Relaxed structures: In4PAs3

Films of In4PAs3 with (100) faces were cut to different thicknesses. Each has the bulk's composition, and bare surfaces. Indices refer to the conventional cell of the ordered crystal (Pmn21). On the cubic axes of the simpler crystal in which P and As aren't told apart, (100) is of the type {110}. The in-plane lattice was held at the bulk's, and all atoms relaxed.

In4PAs3 (Pmn21), relaxed in PBEsol:
{"group": "Pmn2_1", "cell": {"a": 4.267, "b": 17.091, "c": 6.029}, "sites": [["As", "2a", 0, 0.0631, 0.0003], ["As", "2a", 0, 0.3175, 0.999], ["As", "2a", 0, 0.8092, 0.0001], ["In", "2a", 0, 0.1901, 0.7542], ["In", "2a", 0, 0.4417, 0.7388], ["In", "2a", 0, 0.6817, 0.7543], ["In", "2a", 0, 0.9361, 0.7538], ["P", "2a", 0, 0.5598, 0.9996]]}

The (100) surface of In4PAs3 (Pmn21), 4.3 Å film, relaxed in HSE06:
16
Lattice="17.1393 0 0 0 6.048 0 0 0 15.1335" pbc="T T F"
As 3.249 2.808 6.215
As 11.75 2.799 6.174
As 16.069 2.812 6.194
P 7.498 2.792 6.369
In 1.083 1.735 7.235
In 9.61 1.722 7.231
In 13.908 1.734 7.218
In 5.393 1.741 7.281
In 7.529 4.746 7.903
In 3.231 4.758 7.916
In 11.747 4.765 7.852
In 16.056 4.759 7.898
P 9.641 5.816 8.764
As 1.07 5.836 8.939
As 13.891 5.832 8.919
As 5.389 5.823 8.959

The (100) surface of In4PAs3 (Pmn21), 4.3 Å film, relaxed in PBEsol:
16
Lattice="17.0911 0 0 0 6.0286 0 0 0 15.1335" pbc="T T F"
As 3.24 2.794 6.209
As 11.717 2.784 6.165
As 16.024 2.798 6.187
P 7.476 2.779 6.359
In 9.583 1.721 7.244
In 13.869 1.734 7.232
In 1.08 1.736 7.251
In 5.377 1.741 7.298
In 11.714 4.755 7.835
In 3.222 4.748 7.902
In 7.508 4.735 7.889
In 16.011 4.75 7.882
P 9.615 5.793 8.775
As 1.067 5.812 8.947
As 13.851 5.808 8.925
As 5.375 5.798 8.969

The (100) surface of In4PAs3 (Pmn21), 4.3 Å film, relaxed in r2SCAN:
16
Lattice="17.1453 0 0 0 6.0488 0 0 0 15.1335" pbc="T T F"
As 3.249 2.807 6.214
As 11.755 2.798 6.173
As 16.075 2.811 6.193
P 7.5 2.79 6.365
In 1.083 1.737 7.238
In 9.615 1.724 7.235
In 13.914 1.736 7.22
In 5.393 1.743 7.285
In 11.752 4.767 7.849
In 7.53 4.748 7.899
In 3.231 4.76 7.913
In 16.063 4.762 7.895
P 9.645 5.815 8.768
As 1.071 5.836 8.94
As 13.896 5.832 8.919
As 5.39 5.822 8.96

The (100) surface of In4PAs3 (Pmn21), 6.4 Å film, relaxed in HSE06:
24
Lattice="17.1393 0 0 0 6.048 0 0 0 17.267" pbc="T T F"
As 11.721 3.047 6.236
As 3.251 3.067 6.219
As 16.064 3.065 6.223
P 7.533 3.011 6.356
In 1.089 1.73 6.841
In 9.598 1.677 6.897
In 13.9 1.737 6.85
In 5.414 1.751 6.864
In 3.24 4.272 8.633
In 7.557 4.269 8.633
In 11.708 4.296 8.633
In 16.056 4.267 8.633
As 1.077 5.838 8.633
As 5.398 5.837 8.633
P 9.622 5.837 8.633
As 13.894 5.836 8.633
In 1.089 1.73 10.426
In 9.598 1.677 10.37
In 13.9 1.737 10.417
In 5.414 1.751 10.403
P 7.533 3.011 10.911
As 11.721 3.047 11.031
As 3.251 3.067 11.048
As 16.064 3.065 11.044

The (100) surface of In4PAs3 (Pmn21), 6.4 Å film, relaxed in PBEsol:
24
Lattice="17.0911 0 0 0 6.0286 0 0 0 17.267" pbc="T T F"
As 11.688 3.046 6.234
As 3.241 3.064 6.217
As 16.019 3.062 6.223
P 7.512 3.015 6.35
In 1.086 1.73 6.863
In 9.57 1.681 6.918
In 13.86 1.739 6.873
In 5.4 1.754 6.886
In 3.231 4.236 8.633
In 7.538 4.241 8.633
In 16.009 4.23 8.633
In 11.673 4.264 8.633
As 1.073 5.803 8.633
As 5.382 5.806 8.633
P 9.596 5.808 8.633
As 13.855 5.803 8.633
In 9.57 1.681 10.349
In 1.086 1.73 10.404
In 13.86 1.739 10.394
In 5.4 1.754 10.381
P 7.512 3.015 10.917
As 11.688 3.046 11.033
As 16.019 3.062 11.044
As 3.241 3.064 11.05

The (100) surface of In4PAs3 (Pmn21), 6.4 Å film, relaxed in r2SCAN:
24
Lattice="17.1453 0 0 0 6.0488 0 0 0 17.267" pbc="T T F"
As 11.727 3.049 6.233
As 3.25 3.068 6.216
As 16.07 3.066 6.22
P 7.535 3.017 6.349
In 1.088 1.73 6.839
In 13.905 1.738 6.849
In 9.602 1.681 6.894
In 5.415 1.753 6.862
In 3.24 4.267 8.633
In 7.559 4.268 8.633
In 11.714 4.291 8.633
In 16.062 4.262 8.633
As 1.077 5.836 8.633
As 5.398 5.837 8.633
P 9.627 5.837 8.633
As 13.9 5.834 8.633
In 1.088 1.73 10.428
In 9.602 1.681 10.373
In 13.905 1.738 10.418
In 5.415 1.753 10.405
P 7.535 3.017 10.918
As 11.727 3.049 11.034
As 16.07 3.066 11.047
As 3.25 3.068 11.051

The (100) surface of In4PAs3 (Pmn21), 8.5 Å film, relaxed in HSE06:
32
Lattice="17.1393 0 0 0 6.048 0 0 0 19.4005" pbc="T T F"
As 11.711 3.031 6.197
As 3.259 3.052 6.181
As 16.064 3.056 6.17
P 7.531 3.009 6.362
In 9.597 1.736 7.037
In 1.088 1.801 6.953
In 5.411 1.805 6.999
In 13.899 1.809 6.961
In 3.237 4.393 8.471
In 7.551 4.36 8.528
In 11.713 4.417 8.462
In 16.056 4.391 8.46
As 1.076 5.914 8.702
As 5.401 5.902 8.723
P 9.616 5.893 8.709
As 13.895 5.91 8.695
As 3.244 2.886 10.706
P 7.523 2.869 10.692
As 11.738 2.878 10.678
As 16.063 2.89 10.699
In 9.588 1.336 10.873
In 1.083 1.367 10.941
In 5.426 1.393 10.939
In 13.902 1.369 10.929
In 3.24 4.833 12.44
In 7.542 4.76 12.364
In 11.728 4.829 12.401
In 16.051 4.825 12.447
P 9.608 6.033 13.039
As 1.076 0.032 13.231
As 5.428 0.007 13.204
As 13.88 0.028 13.219

The (100) surface of In4PAs3 (Pmn21), 8.5 Å film, relaxed in PBEsol:
32
Lattice="17.0911 0 0 0 6.0286 0 0 0 19.4005" pbc="T T F"
As 3.251 3.046 6.185
As 11.677 3.025 6.201
As 16.019 3.05 6.173
P 7.51 3.008 6.365
In 1.086 1.806 6.985
In 5.396 1.81 7.033
In 13.86 1.815 6.994
In 9.57 1.741 7.068
In 7.53 4.339 8.536
In 3.227 4.371 8.474
In 11.679 4.397 8.465
In 16.011 4.369 8.463
As 1.072 5.886 8.712
As 5.386 5.875 8.735
P 9.589 5.866 8.717
As 13.856 5.883 8.706
As 3.235 2.869 10.694
P 7.502 2.852 10.683
As 11.705 2.86 10.665
As 16.019 2.872 10.688
In 9.561 1.325 10.864
In 1.08 1.354 10.938
In 5.412 1.383 10.936
In 13.864 1.357 10.927
In 7.522 4.755 12.332
In 3.231 4.829 12.407
In 11.695 4.824 12.368
In 16.005 4.82 12.416
P 9.582 6.022 13.036
As 1.072 0.036 13.227
As 5.414 0.011 13.2
As 13.84 0.032 13.216

The (100) surface of In4PAs3 (Pmn21), 8.5 Å film, relaxed in r2SCAN:
32
Lattice="17.1453 0 0 0 6.0488 0 0 0 19.4005" pbc="T T F"
As 11.717 3.034 6.194
As 3.259 3.055 6.179
As 16.069 3.059 6.168
P 7.533 3.014 6.355
In 9.601 1.739 7.034
In 1.088 1.802 6.951
In 5.411 1.808 6.997
In 13.905 1.811 6.959
In 3.237 4.39 8.472
In 7.553 4.359 8.528
In 11.719 4.414 8.463
In 16.062 4.388 8.461
As 1.076 5.912 8.699
As 5.402 5.901 8.72
P 9.62 5.893 8.707
As 13.901 5.909 8.693
As 3.245 2.885 10.708
P 7.525 2.868 10.694
As 11.744 2.877 10.68
As 16.069 2.888 10.701
In 9.593 1.335 10.873
In 1.083 1.364 10.94
In 5.426 1.389 10.938
In 13.908 1.366 10.928
In 3.24 4.835 12.441
In 7.544 4.764 12.367
In 11.734 4.832 12.403
In 16.057 4.826 12.449
P 9.613 6.038 13.045
As 1.076 0.034 13.233
As 5.428 0.01 13.207
As 13.886 0.031 13.222

The (100) surface of In4PAs3 (Pmn21), 10.7 Å film, relaxed in HSE06:
40
Lattice="17.1393 0 0 0 6.048 0 0 0 21.534" pbc="T T F"
As 3.263 3.11 6.194
As 11.703 3.083 6.226
As 16.059 3.116 6.187
P 7.541 3.062 6.392
In 1.088 1.839 6.897
In 13.897 1.842 6.915
In 5.417 1.843 6.95
In 9.597 1.761 7.017
In 3.24 4.402 8.526
In 11.708 4.414 8.537
In 16.054 4.396 8.522
In 7.558 4.359 8.605
As 1.076 5.921 8.609
As 5.409 5.908 8.637
As 13.89 5.915 8.616
P 9.616 5.901 8.675
In 1.086 1.404 10.767
In 5.423 1.433 10.767
In 9.594 1.353 10.767
In 13.899 1.41 10.767
P 7.534 2.918 10.767
As 11.728 2.94 10.767
As 16.064 2.948 10.767
As 3.244 2.95 10.767
In 7.558 4.359 12.929
As 1.076 5.921 12.925
As 5.409 5.908 12.897
P 9.616 5.901 12.859
As 13.89 5.915 12.918
In 3.24 4.402 13.008
In 11.708 4.414 12.997
In 16.054 4.396 13.012
In 9.597 1.761 14.517
In 1.088 1.839 14.637
In 5.417 1.843 14.584
In 13.897 1.842 14.619
P 7.541 3.062 15.142
As 3.263 3.11 15.34
As 11.703 3.083 15.308
As 16.059 3.116 15.347

The (100) surface of In4PAs3 (Pmn21), 10.7 Å film, relaxed in PBEsol:
40
Lattice="17.0911 0 0 0 6.0286 0 0 0 21.534" pbc="T T F"
As 3.255 3.107 6.204
As 11.669 3.08 6.236
As 16.013 3.115 6.198
P 7.521 3.065 6.399
In 1.085 1.846 6.932
In 5.403 1.85 6.987
In 13.857 1.85 6.952
In 9.569 1.768 7.054
In 3.23 4.379 8.535
In 11.673 4.393 8.547
In 16.007 4.372 8.534
In 7.539 4.337 8.62
As 1.072 5.893 8.618
As 5.395 5.879 8.647
As 13.849 5.888 8.627
P 9.589 5.874 8.686
In 9.568 1.345 10.767
In 1.084 1.395 10.767
In 5.408 1.425 10.767
In 13.859 1.402 10.767
As 3.236 2.936 10.767
P 7.514 2.901 10.767
As 11.695 2.927 10.767
As 16.019 2.931 10.767
P 9.589 5.874 12.848
In 7.539 4.337 12.914
As 1.072 5.893 12.916
As 5.395 5.879 12.887
As 13.849 5.888 12.907
In 3.23 4.379 12.999
In 11.673 4.393 12.987
In 16.007 4.372 13
In 5.403 1.85 14.547
In 9.569 1.768 14.48
In 1.085 1.846 14.601
In 13.857 1.85 14.582
P 7.521 3.065 15.135
As 3.255 3.107 15.33
As 11.669 3.08 15.298
As 16.013 3.115 15.336

The (100) surface of In4PAs3 (Pmn21), 10.7 Å film, relaxed in r2SCAN:
40
Lattice="17.1453 0 0 0 6.0488 0 0 0 21.534" pbc="T T F"
As 3.263 3.114 6.191
As 11.71 3.087 6.222
As 16.065 3.119 6.185
P 7.543 3.068 6.384
In 1.088 1.842 6.895
In 5.417 1.846 6.949
In 13.902 1.845 6.914
In 9.601 1.766 7.014
In 3.24 4.399 8.526
In 11.714 4.412 8.537
In 16.059 4.393 8.522
In 7.56 4.358 8.604
As 1.076 5.92 8.607
As 5.41 5.907 8.635
As 13.895 5.915 8.614
P 9.62 5.901 8.672
In 1.086 1.401 10.767
In 5.423 1.43 10.767
In 9.599 1.352 10.767
In 13.904 1.407 10.767
As 3.244 2.948 10.767
P 7.536 2.916 10.767
As 11.734 2.938 10.767
As 16.07 2.945 10.767
In 7.56 4.358 12.93
As 1.076 5.92 12.927
As 5.41 5.907 12.899
P 9.62 5.901 12.862
As 13.895 5.915 12.92
In 3.24 4.399 13.008
In 11.714 4.412 12.997
In 16.059 4.393 13.012
In 9.601 1.766 14.52
In 1.088 1.842 14.639
In 5.417 1.846 14.585
In 13.902 1.845 14.62
P 7.543 3.068 15.15
As 3.263 3.114 15.343
As 11.71 3.087 15.312
As 16.065 3.119 15.349
